Relaxed structures: Cu2CdSnSe4

In Cu2CdSnSe4, one Cu atom in 10 was replaced by Mn or Au. All runs used one cell of 40 atoms, in which the atoms and the lattice relaxed.

Mn substituting for Cu in Cu2CdSnSe4 (I-42m), 1 in 10, spin-polarized, relaxed in r2SCAN:
{"group": "I-4", "cell": {"a": 13.145, "c": 11.55}, "sites": [["Cd", "2a", 0, 0, 0], ["Cd", "8g", 0.0989, 0.2967, 0.5041], ["Cu", "2d", 0, 0.5, 0.75], ["Cu", "8g", 0.0996, 0.8004, 0.7493], ["Cu", "8g", 0.1009, 0.8026, 0.2537], ["Mn", "2c", 0, 0.5, 0.25], ["Se", "8g", 0.0494, 0.147, 0.3604], ["Se", "8g", 0.0501, 0.1513, 0.8581], ["Se", "8g", 0.0502, 0.6567, 0.1354], ["Se", "8g", 0.0524, 0.6491, 0.6423], ["Se", "8g", 0.247, 0.2501, 0.1421], ["Sn", "2b", 0, 0, 0.5], ["Sn", "8g", 0.1028, 0.2984, 0.9966]]}

Mn substituting for Cu in Cu2CdSnSe4 (I-42m), 1 in 10, spin-polarized, relaxed in PBEsol:
{"group": "I-4", "cell": {"a": 13.023, "c": 11.459}, "sites": [["Cd", "2a", 0, 0, 0], ["Cd", "8g", 0.0988, 0.2979, 0.5027], ["Cu", "2d", 0, 0.5, 0.75], ["Cu", "8g", 0.0995, 0.8003, 0.7492], ["Cu", "8g", 0.1009, 0.8019, 0.2538], ["Mn", "2c", 0, 0.5, 0.25], ["Se", "8g", 0.0498, 0.1481, 0.3585], ["Se", "8g", 0.0501, 0.1502, 0.8563], ["Se", "8g", 0.0505, 0.655, 0.1396], ["Se", "8g", 0.0515, 0.6494, 0.6435], ["Se", "8g", 0.2483, 0.2494, 0.1431], ["Sn", "2b", 0, 0, 0.5], ["Sn", "8g", 0.1021, 0.2984, 0.9974]]}

Mn substituting for Cu in Cu2CdSnSe4 (I-42m), 1 in 10, spin-polarized, relaxed in r2SCAN+rVV10:
{"group": "I-4", "cell": {"a": 13.081, "c": 11.485}, "sites": [["Cd", "2a", 0, 0, 0], ["Cd", "8g", 0.0989, 0.2968, 0.5041], ["Cu", "2d", 0, 0.5, 0.75], ["Cu", "8g", 0.0996, 0.8004, 0.7493], ["Cu", "8g", 0.1007, 0.8024, 0.2538], ["Mn", "2c", 0, 0.5, 0.25], ["Se", "8g", 0.0495, 0.1472, 0.3601], ["Se", "8g", 0.0501, 0.151, 0.8577], ["Se", "8g", 0.0503, 0.6567, 0.1357], ["Se", "8g", 0.0522, 0.6491, 0.6427], ["Se", "8g", 0.2471, 0.25, 0.1425], ["Sn", "2b", 0, 0, 0.5], ["Sn", "8g", 0.1029, 0.2983, 0.9966]]}

Mn substituting for Cu in Cu2CdSnSe4 (I-42m), 1 in 10, spin-polarized, relaxed in HSE06:
{"group": "I-4", "cell": {"a": 13.231, "c": 11.557}, "sites": [["Cd", "2a", 0, 0, 0], ["Cd", "8g", 0.0988, 0.2959, 0.5043], ["Cu", "2d", 0, 0.5, 0.75], ["Cu", "8g", 0.0994, 0.8005, 0.7498], ["Cu", "8g", 0.1007, 0.8022, 0.2539], ["Mn", "2c", 0, 0.5, 0.25], ["Se", "8g", 0.0488, 0.6567, 0.1318], ["Se", "8g", 0.0491, 0.1458, 0.3629], ["Se", "8g", 0.051, 0.1525, 0.8612], ["Se", "8g", 0.0534, 0.6489, 0.6396], ["Se", "8g", 0.2454, 0.2508, 0.1389], ["Sn", "2b", 0, 0, 0.5], ["Sn", "8g", 0.103, 0.2987, 0.9961]]}

Mn substituting for Cu in Cu2CdSnSe4 (I-42m), 1 in 10, spin-polarized, relaxed in HISS:
{"group": "I-4", "cell": {"a": 13.172, "c": 11.511}, "sites": [["Cd", "2a", 0, 0, 0], ["Cd", "8g", 0.099, 0.2958, 0.5047], ["Cu", "2d", 0, 0.5, 0.75], ["Cu", "8g", 0.0994, 0.8006, 0.7499], ["Cu", "8g", 0.1005, 0.8022, 0.254], ["Mn", "2c", 0, 0.5, 0.25], ["Se", "8g", 0.0484, 0.6569, 0.1301], ["Se", "8g", 0.0489, 0.1454, 0.3644], ["Se", "8g", 0.0512, 0.1528, 0.8624], ["Se", "8g", 0.0539, 0.6488, 0.6382], ["Se", "8g", 0.2446, 0.2511, 0.1376], ["Sn", "2b", 0, 0, 0.5], ["Sn", "8g", 0.1029, 0.2986, 0.9959]]}

Au substituting for Cu in Cu2CdSnSe4 (I-42m), 1 in 10, relaxed in r2SCAN:
{"group": "I-4", "cell": {"a": 13.14, "c": 11.507}, "sites": [["Au", "2c", 0, 0.5, 0.25], ["Cd", "2a", 0, 0, 0], ["Cd", "8g", 0.1, 0.2987, 0.5043], ["Cu", "2d", 0, 0.5, 0.75], ["Cu", "8g", 0.0992, 0.8053, 0.2526], ["Cu", "8g", 0.102, 0.7992, 0.7493], ["Se", "8g", 0.0484, 0.1529, 0.858], ["Se", "8g", 0.0502, 0.1467, 0.3616], ["Se", "8g", 0.051, 0.6617, 0.1332], ["Se", "8g", 0.0545, 0.6481, 0.6409], ["Se", "8g", 0.2451, 0.2534, 0.1418], ["Sn", "2b", 0, 0, 0.5], ["Sn", "8g", 0.0998, 0.2982, 0.9982]]}

Au substituting for Cu in Cu2CdSnSe4 (I-42m), 1 in 10, relaxed in PBEsol:
{"group": "I-4", "cell": {"a": 13.036, "c": 11.425}, "sites": [["Au", "2c", 0, 0.5, 0.25], ["Cd", "2a", 0, 0, 0], ["Cd", "8g", 0.1003, 0.2985, 0.5044], ["Cu", "2d", 0, 0.5, 0.75], ["Cu", "8g", 0.0991, 0.8056, 0.2525], ["Cu", "8g", 0.102, 0.799, 0.7492], ["Se", "8g", 0.0478, 0.1519, 0.8564], ["Se", "8g", 0.0508, 0.1479, 0.3598], ["Se", "8g", 0.0523, 0.6611, 0.1353], ["Se", "8g", 0.0532, 0.6485, 0.6426], ["Se", "8g", 0.2462, 0.2532, 0.1438], ["Sn", "2b", 0, 0, 0.5], ["Sn", "8g", 0.0997, 0.2985, 0.9983]]}

Au substituting for Cu in Cu2CdSnSe4 (I-42m), 1 in 10, relaxed in r2SCAN+rVV10:
{"group": "I-4", "cell": {"a": 13.077, "c": 11.437}, "sites": [["Au", "2c", 0, 0.5, 0.25], ["Cd", "2a", 0, 0, 0], ["Cd", "8g", 0.1, 0.2988, 0.5045], ["Cu", "2d", 0, 0.5, 0.75], ["Cu", "8g", 0.0989, 0.8056, 0.2529], ["Cu", "8g", 0.1021, 0.799, 0.7494], ["Se", "8g", 0.0482, 0.1528, 0.8576], ["Se", "8g", 0.0506, 0.1469, 0.3614], ["Se", "8g", 0.0513, 0.6619, 0.1336], ["Se", "8g", 0.0544, 0.6481, 0.6413], ["Se", "8g", 0.2453, 0.2535, 0.1422], ["Sn", "2b", 0, 0, 0.5], ["Sn", "8g", 0.0998, 0.2982, 0.9982]]}

Au substituting for Cu in Cu2CdSnSe4 (I-42m), 1 in 10, relaxed in HSE06:
{"group": "I-4", "cell": {"a": 13.19, "c": 11.535}, "sites": [["Au", "2c", 0, 0.5, 0.25], ["Cd", "2a", 0, 0, 0], ["Cd", "8g", 0.1, 0.2986, 0.5041], ["Cu", "2d", 0, 0.5, 0.75], ["Cu", "8g", 0.0991, 0.8041, 0.2528], ["Cu", "8g", 0.1014, 0.7995, 0.7498], ["Se", "8g", 0.0492, 0.6602, 0.1308], ["Se", "8g", 0.0497, 0.1454, 0.3645], ["Se", "8g", 0.0498, 0.1539, 0.8611], ["Se", "8g", 0.0557, 0.648, 0.638], ["Se", "8g", 0.2437, 0.2534, 0.1384], ["Sn", "2b", 0, 0, 0.5], ["Sn", "8g", 0.0998, 0.2985, 0.998]]}

Au substituting for Cu in Cu2CdSnSe4 (I-42m), 1 in 10, relaxed in HISS:
{"group": "I-4", "cell": {"a": 13.124, "c": 11.492}, "sites": [["Au", "2c", 0, 0.5, 0.25], ["Cd", "2a", 0, 0, 0], ["Cd", "8g", 0.0999, 0.2986, 0.5041], ["Cu", "2d", 0, 0.5, 0.75], ["Cu", "8g", 0.099, 0.8037, 0.2527], ["Cu", "8g", 0.1013, 0.7996, 0.7499], ["Se", "8g", 0.0488, 0.6601, 0.1295], ["Se", "8g", 0.0495, 0.1451, 0.3657], ["Se", "8g", 0.0502, 0.1542, 0.8623], ["Se", "8g", 0.0561, 0.6479, 0.6368], ["Se", "8g", 0.2433, 0.2534, 0.137], ["Sn", "2b", 0, 0, 0.5], ["Sn", "8g", 0.0998, 0.2984, 0.9979]]}
